Relaxed structures: Sr3CaO4

In Sr3CaO4, one O atom in 16 (next to 6 Sr) was replaced by N, F or S. All runs used one cell of 32 atoms, in which the atoms and the lattice relaxed.

Sr3CaO4 (Pm-3m), relaxed in r2SCAN:
{"group": "Pm-3m", "cell": {"a": 5.082}, "sites": [["Ca", "1a", 0, 0, 0], ["O", "1b", 0.5, 0.5, 0.5], ["O", "3d", 0, 0, 0.5], ["Sr", "3c", 0, 0.5, 0.5]]}

Sr3CaO4 (Pm-3m), relaxed in r2SCAN+D4:
{"group": "Pm-3m", "cell": {"a": 5.071}, "sites": [["Ca", "1a", 0, 0, 0], ["O", "1b", 0.5, 0.5, 0.5], ["O", "3d", 0, 0, 0.5], ["Sr", "3c", 0, 0.5, 0.5]]}

N substituting for O (next to 6 Sr) in Sr3CaO4 (Pm-3m), 1 in 16, spin-polarized, relaxed in r2SCAN:
{"group": "Im-3m", "cell": {"a": 10.187}, "sites": [["Ca", "8c", 0.25, 0.25, 0.25], ["N", "2a", 0, 0, 0], ["O", "6b", 0, 0, 0.5], ["O", "24h", 0, 0.2507, 0.2507], ["Sr", "12d", 0, 0.25, 0.5], ["Sr", "12e", 0, 0, 0.253]]}

N substituting for O (next to 6 Sr) in Sr3CaO4 (Pm-3m), 1 in 16, spin-polarized, relaxed in PBEsol:
{"group": "Im-3m", "cell": {"a": 10.113}, "sites": [["Ca", "8c", 0.25, 0.25, 0.25], ["N", "2a", 0, 0, 0], ["O", "6b", 0, 0, 0.5], ["O", "24h", 0, 0.2507, 0.2507], ["Sr", "12d", 0, 0.25, 0.5], ["Sr", "12e", 0, 0, 0.2527]]}

N substituting for O (next to 6 Sr) in Sr3CaO4 (Pm-3m), 1 in 16, spin-polarized, relaxed in r2SCAN+D4:
{"group": "Im-3m", "cell": {"a": 10.164}, "sites": [["Ca", "8c", 0.25, 0.25, 0.25], ["N", "2a", 0, 0, 0], ["O", "6b", 0, 0, 0.5], ["O", "24h", 0, 0.2507, 0.2507], ["Sr", "12d", 0, 0.25, 0.5], ["Sr", "12e", 0, 0, 0.253]]}

F substituting for O (next to 6 Sr) in Sr3CaO4 (Pm-3m), 1 in 16, spin-polarized, relaxed in r2SCAN:
{"group": "Im-3m", "cell": {"a": 10.161}, "sites": [["Ca", "8c", 0.25, 0.25, 0.25], ["F", "2a", 0, 0, 0], ["O", "6b", 0, 0, 0.5], ["O", "24h", 0, 0.2485, 0.2485], ["Sr", "12d", 0, 0.25, 0.5], ["Sr", "12e", 0, 0, 0.2574]]}

F substituting for O (next to 6 Sr) in Sr3CaO4 (Pm-3m), 1 in 16, spin-polarized, relaxed in PBEsol:
{"group": "Im-3m", "cell": {"a": 10.089}, "sites": [["Ca", "8c", 0.25, 0.25, 0.25], ["F", "2a", 0, 0, 0], ["O", "6b", 0, 0, 0.5], ["O", "24h", 0, 0.2485, 0.2485], ["Sr", "12d", 0, 0.25, 0.5], ["Sr", "12e", 0, 0, 0.2575]]}

F substituting for O (next to 6 Sr) in Sr3CaO4 (Pm-3m), 1 in 16, spin-polarized, relaxed in r2SCAN+D4:
{"group": "Im-3m", "cell": {"a": 10.138}, "sites": [["Ca", "8c", 0.25, 0.25, 0.25], ["F", "2a", 0, 0, 0], ["O", "6b", 0, 0, 0.5], ["O", "24h", 0, 0.2485, 0.2485], ["Sr", "12d", 0, 0.25, 0.5], ["Sr", "12e", 0, 0, 0.2574]]}

S substituting for O (next to 6 Sr) in Sr3CaO4 (Pm-3m), 1 in 16, relaxed in r2SCAN:
{"group": "Im-3m", "cell": {"a": 10.304}, "sites": [["Ca", "8c", 0.25, 0.25, 0.25], ["O", "6b", 0, 0, 0.5], ["O", "24h", 0, 0.2527, 0.2527], ["S", "2a", 0, 0, 0], ["Sr", "12d", 0, 0.25, 0.5], ["Sr", "12e", 0, 0, 0.2655]]}

S substituting for O (next to 6 Sr) in Sr3CaO4 (Pm-3m), 1 in 16, relaxed in PBEsol:
{"group": "Im-3m", "cell": {"a": 10.228}, "sites": [["Ca", "8c", 0.25, 0.25, 0.25], ["O", "6b", 0, 0, 0.5], ["O", "24h", 0, 0.2526, 0.2526], ["S", "2a", 0, 0, 0], ["Sr", "12d", 0, 0.25, 0.5], ["Sr", "12e", 0, 0, 0.2652]]}

S substituting for O (next to 6 Sr) in Sr3CaO4 (Pm-3m), 1 in 16, relaxed in r2SCAN+D4:
{"group": "Im-3m", "cell": {"a": 10.281}, "sites": [["Ca", "8c", 0.25, 0.25, 0.25], ["O", "6b", 0, 0, 0.5], ["O", "24h", 0, 0.2526, 0.2526], ["S", "2a", 0, 0, 0], ["Sr", "12d", 0, 0.25, 0.5], ["Sr", "12e", 0, 0, 0.2655]]}
